Relaxed structures: MgSnBi2

Films of MgSnBi2 with (11-20) faces were cut to different thicknesses. Each has the bulk's composition, and bare surfaces. Indices refer to the conventional cell of the ordered crystal (R3m). The in-plane lattice was held at the bulk's, and all atoms relaxed.

The (11-20) surface of MgSnBi2 (R3m), 4.8 Å film, relaxed in PBE (Quantum ESPRESSO):
8
Lattice="8.0594 -0.0024 0 -2.9137 7.875 0 0 0 15.4216" pbc="T T F"
Bi 4.084 2.679 5.933
Bi -1.32 6.805 6.418
Sn 6.279 3.988 7.195
Mg 3.992 0.303 7.61
Mg 2.535 4.241 7.812
Sn 7.735 0.05 8.227
Bi 0.137 2.868 9.004
Bi 2.628 6.617 9.489

The (11-20) surface of MgSnBi2 (R3m), 7.3 Å film, relaxed in PBE (Quantum ESPRESSO):
12
Lattice="8.0594 -0.0024 0 -2.9137 7.875 0 0 0 17.8433" pbc="T T F"
Bi 3.841 2.993 6.116
Bi -1.614 6.832 6.373
Mg 3.848 0.288 7.127
Sn 6.237 4.084 7.343
Bi 0.441 2.831 8.922
Mg 3.407 3.744 8.922
Bi 2.494 6.542 8.922
Sn -2.835 7.693 8.922
Sn 6.237 4.084 10.5
Mg 3.848 0.288 10.716
Bi -1.614 6.832 11.47
Bi 3.841 2.993 11.728

The (11-20) surface of MgSnBi2 (R3m), 9.7 Å film, relaxed in PBE (Quantum ESPRESSO):
16
Lattice="8.0594 -0.0024 0 -2.9137 7.875 0 0 0 20.2649" pbc="T T F"
Bi 3.989 2.946 5.899
Bi -1.615 6.948 6.501
Sn 6.312 4.07 7.077
Mg 3.833 0.41 7.338
Mg 3.13 3.864 8.554
Bi 0.19 2.894 8.982
Sn 5.008 7.725 8.973
Bi 2.309 6.568 9.169
Bi 3.766 2.631 11.096
Sn 6.465 3.788 11.292
Bi -1.267 6.832 11.283
Mg 1.673 7.801 11.711
Mg 2.376 4.348 12.927
Sn 7.769 0.133 13.187
Bi -0.158 3.011 13.763
Bi 2.532 6.884 14.366
